Relaxed structures: W4Mo

In W4Mo, every Mo atom was replaced by Ti, Ta or Re. Each began in the structure of W4Mo, and the atoms and the lattice relaxed within its symmetry.

W4Ta (R-3m), relaxed in PBEsol (VASP):
{"group": "R-3m", "cell": {"a": 4.49, "c": 13.769}, "sites": [["Ta", "3b", 0, 0, 0.5], ["W", "6c", 0, 0, 0.0989], ["W", "6c", 0, 0, 0.2984]]}

W4Re (R-3m), relaxed in PBEsol (VASP):
{"group": "R-3m", "cell": {"a": 4.443, "c": 13.598}, "sites": [["Re", "3b", 0, 0, 0.5], ["W", "6c", 0, 0, 0.0995], ["W", "6c", 0, 0, 0.2992]]}
